Relaxed structures: MgSe

Biaxial strain was applied to MgSe in the (001) plane. Positive strain is tensile. The atoms and the rest of the lattice relaxed, so that the only stress is the imposed one.

MgSe (F-43m), -1.2% biaxial strain in the (001) plane, relaxed in r2SCAN (VASP):
{"group": "I-4m2", "cell": {"a": 4.149, "c": 6.034}, "sites": [["Mg", "2a", 0, 0, 0], ["Se", "2d", 0, 0.5, 0.75]]}

MgSe (F-43m), -1.2% biaxial strain in the (001) plane, relaxed in PBEsol (GPAW):
{"group": "I-4m2", "cell": {"a": 4.147, "c": 6.036}, "sites": [["Mg", "2a", 0, 0, 0], ["Se", "2d", 0, 0.5, 0.75]]}

MgSe (F-43m), -1.2% biaxial strain in the (001) plane, relaxed in LDA (Quantum ESPRESSO):
{"group": "I-4m2", "cell": {"a": 4.103, "c": 5.973}, "sites": [["Mg", "2a", 0, 0, 0], ["Se", "2d", 0, 0.5, 0.75]]}

MgSe (F-43m), -1.2% biaxial strain in the (001) plane, relaxed in WC (SIESTA):
{"group": "I-4m2", "cell": {"a": 4.176, "c": 6.078}, "sites": [["Mg", "2a", 0, 0, 0], ["Se", "2d", 0, 0.5, 0.75]]}

MgSe (F-43m), +1.2% biaxial strain in the (001) plane, relaxed in r2SCAN (VASP):
{"group": "I-4m2", "cell": {"a": 4.25, "c": 5.839}, "sites": [["Mg", "2a", 0, 0, 0], ["Se", "2d", 0, 0.5, 0.75]]}

MgSe (F-43m), +1.2% biaxial strain in the (001) plane, relaxed in PBEsol (GPAW):
{"group": "I-4m2", "cell": {"a": 4.248, "c": 5.831}, "sites": [["Mg", "2a", 0, 0, 0], ["Se", "2c", 0, 0.5, 0.25]]}

MgSe (F-43m), +1.2% biaxial strain in the (001) plane, relaxed in LDA (Quantum ESPRESSO):
{"group": "I-4m2", "cell": {"a": 4.203, "c": 5.768}, "sites": [["Mg", "2a", 0, 0, 0], ["Se", "2d", 0, 0.5, 0.75]]}

MgSe (F-43m), +1.2% biaxial strain in the (001) plane, relaxed in WC (SIESTA):
{"group": "I-4m2", "cell": {"a": 4.278, "c": 5.873}, "sites": [["Mg", "2a", 0, 0, 0], ["Se", "2d", 0, 0.5, 0.75]]}

MgSe (F-43m), +2.4% biaxial strain in the (001) plane, relaxed in r2SCAN (VASP):
{"group": "I-4m2", "cell": {"a": 4.3, "c": 5.734}, "sites": [["Mg", "2a", 0, 0, 0], ["Se", "2d", 0, 0.5, 0.75]]}

MgSe (F-43m), +2.4% biaxial strain in the (001) plane, relaxed in PBEsol (GPAW):
{"group": "I-4m2", "cell": {"a": 4.298, "c": 5.719}, "sites": [["Mg", "2a", 0, 0, 0], ["Se", "2d", 0, 0.5, 0.75]]}

MgSe (F-43m), +2.4% biaxial strain in the (001) plane, relaxed in LDA (Quantum ESPRESSO):
{"group": "I-4m2", "cell": {"a": 4.253, "c": 5.657}, "sites": [["Mg", "2a", 0, 0, 0], ["Se", "2d", 0, 0.5, 0.75]]}

MgSe (F-43m), +2.4% biaxial strain in the (001) plane, relaxed in WC (SIESTA):
{"group": "I-4m2", "cell": {"a": 4.329, "c": 5.763}, "sites": [["Mg", "2a", 0, 0, 0], ["Se", "2d", 0, 0.5, 0.75]]}

MgSe (F-43m), +2.4% biaxial strain in the (001) plane, other dimensions held, relaxed in r2SCAN (VASP):
{"group": "I-4m2", "cell": {"a": 4.3, "c": 5.939}, "sites": [["Mg", "2a", 0, 0, 0], ["Se", "2d", 0, 0.5, 0.75]]}

MgSe (F-43m), +2.4% biaxial strain in the (001) plane, other dimensions held, relaxed in PBEsol (GPAW):
{"group": "I-4m2", "cell": {"a": 4.298, "c": 5.936}, "sites": [["Mg", "2a", 0, 0, 0], ["Se", "2d", 0, 0.5, 0.75]]}

MgSe (F-43m), +2.4% biaxial strain in the (001) plane, other dimensions held, relaxed in LDA (Quantum ESPRESSO):
{"group": "I-4m2", "cell": {"a": 4.253, "c": 5.874}, "sites": [["Mg", "2a", 0, 0, 0], ["Se", "2d", 0, 0.5, 0.75]]}

MgSe (F-43m), +2.4% biaxial strain in the (001) plane, other dimensions held, relaxed in WC (SIESTA):
{"group": "I-4m2", "cell": {"a": 4.329, "c": 5.978}, "sites": [["Mg", "2a", 0, 0, 0], ["Se", "2d", 0, 0.5, 0.75]]}
